Relaxed structures: HfTiO4

The amount of Bi in HfTiO4 was varied, by putting it in place of one Ti atom in cells of 36 and 24 atoms. In each cell the atoms and the lattice relaxed.

Bi substituting for Ti in HfTiO4 (C2/m), 16.7% Bi, spin-polarized, relaxed in r2SCAN (VASP):
36
Lattice="2.0287 -3.8823 -6.55 -4.3839 1.9431 -6.5325 6.4063 5.8186 -0.0176" pbc="T T T"
O 1.707 1.929 -11.158
O 3.998 3.875 -10.797
O 0.054 -0.011 -10.741
O 1.859 3.892 -9.141
O -0.222 -1.934 -8.854
O 2.086 0.05 -8.944
O -0.329 1.961 -8.897
Ti 3.864 -0.052 -8.457
O -1.951 0.135 -8.519
O 4.463 1.788 -8.465
Hf 0.15 0.034 -8.394
Bi 3.808 3.878 -8.423
Hf 0.038 3.868 -8.329
O 3.753 -0.124 -6.642
O -2.581 1.995 -6.636
O 0.293 0.033 -6.456
O 6.705 1.939 -6.511
O 0.296 3.852 -6.42
O 3.409 4.029 -6.415
Hf 3.965 -0.021 -4.715
Hf -2.413 1.946 -4.703
Ti 6.547 1.931 -4.71
Ti 0.204 -0.009 -4.641
O -0.3 1.939 -4.554
Ti 0.196 3.878 -4.598
Hf 3.945 3.883 -4.597
O 6.075 3.891 -4.645
O 4.382 1.923 -4.366
O 1.987 -0.003 -4.158
O 4.432 5.841 -4.187
O 1.954 3.866 -4.052
O 0.089 -0.05 -2.419
O 4.059 3.852 -2.333
O 2.342 1.93 -2.02
Ti 1.863 0.033 -1.93
Hf 4.549 5.801 -1.892

Bi substituting for Ti in HfTiO4 (C2/m), 16.7% Bi, spin-polarized, relaxed in PBEsol (VASP):
36
Lattice="2.0213 -3.8771 -6.5309 -4.38 1.9434 -6.519 6.3918 5.8102 -0.0145" pbc="T T T"
O 1.697 1.931 -11.127
O 3.979 3.867 -10.77
O 0.05 -0.009 -10.703
O 1.841 3.893 -9.122
O 2.079 0.054 -8.918
O -0.338 1.962 -8.883
O -0.232 -1.928 -8.835
O -1.95 0.143 -8.502
Ti 3.854 -0.051 -8.436
Hf 0.142 0.04 -8.375
O 4.45 1.784 -8.445
Bi 3.795 3.876 -8.407
Hf 0.024 3.867 -8.308
O 3.748 -0.127 -6.627
O -2.575 2 -6.625
O 6.684 1.939 -6.486
O 0.284 0.038 -6.434
O 0.285 3.848 -6.397
O 3.394 4.024 -6.395
Hf 3.958 -0.023 -4.696
Hf -2.406 1.946 -4.689
Ti 6.525 1.916 -4.691
Ti 0.198 -0.016 -4.624
Ti 0.19 3.866 -4.58
Hf 3.939 3.878 -4.58
O 6.061 3.889 -4.629
O -0.302 1.941 -4.537
O 4.373 1.919 -4.345
O 4.424 5.835 -4.169
O 1.978 -0.004 -4.15
O 1.945 3.857 -4.047
O 0.09 -0.049 -2.41
O 4.042 3.848 -2.328
O 2.333 1.928 -2.022
Ti 1.86 0.036 -1.928
Hf 4.534 5.795 -1.89

Bi substituting for Ti in HfTiO4 (C2/m), 25% Bi, relaxed in r2SCAN (VASP):
24
Lattice="-6.4749 1.9504 0.0356 -0.005 7.7848 -0.0083 2.0698 -3.8868 -6.5893" pbc="T T T"
O 0.356 0.036 -6.474
O 0.286 3.864 -6.534
O -2.931 1.862 -6.431
O -0.319 -1.928 -4.665
Ti 0.217 0.015 -4.651
Ti 0.16 3.897 -4.727
Hf -2.445 5.851 -4.732
Hf -2.476 1.946 -4.585
O -0.327 1.945 -4.618
O -2.039 3.912 -4.312
O -4.487 5.862 -4.255
O -1.971 -0.009 -4.186
O -4.49 1.944 -4.061
O -0.117 3.942 -2.613
O 0.081 -0.004 -2.411
O -2.279 1.953 -2.327
O -2.303 5.839 -2.347
O -4.003 3.763 -1.97
Hf -1.858 0.012 -1.876
Ti -4.618 1.945 -1.879
Bi -4.644 5.855 -1.868
O -3.98 7.929 -1.945
Hf -1.932 3.884 -1.808
O -4.736 1.98 -0.058

Bi substituting for Ti in HfTiO4 (C2/m), 25% Bi, relaxed in PBEsol (VASP):
24
Lattice="-6.4608 1.944 0.0321 0.0001 7.7763 -0.0063 2.0592 -3.8828 -6.5742" pbc="T T T"
O 0.349 0.031 -6.452
O 0.281 3.854 -6.514
O -2.929 1.855 -6.416
O -0.322 -1.931 -4.654
Ti 0.155 3.901 -4.713
Hf -2.434 5.843 -4.717
Ti 0.212 0.023 -4.635
Hf -2.468 1.942 -4.571
O -0.327 1.937 -4.605
O -2.031 3.905 -4.297
O -4.479 5.856 -4.251
O -1.964 -0.012 -4.169
O -4.484 1.941 -4.059
O -0.123 3.932 -2.613
O 0.084 -0.006 -2.402
O -2.28 1.947 -2.323
O -2.298 5.829 -2.346
O -3.994 3.754 -1.977
Hf -1.856 0.007 -1.876
Ti -4.604 1.94 -1.88
Bi -4.632 5.847 -1.871
O -3.964 7.921 -1.947
Hf -1.931 3.876 -1.802
O -4.719 1.977 -0.064
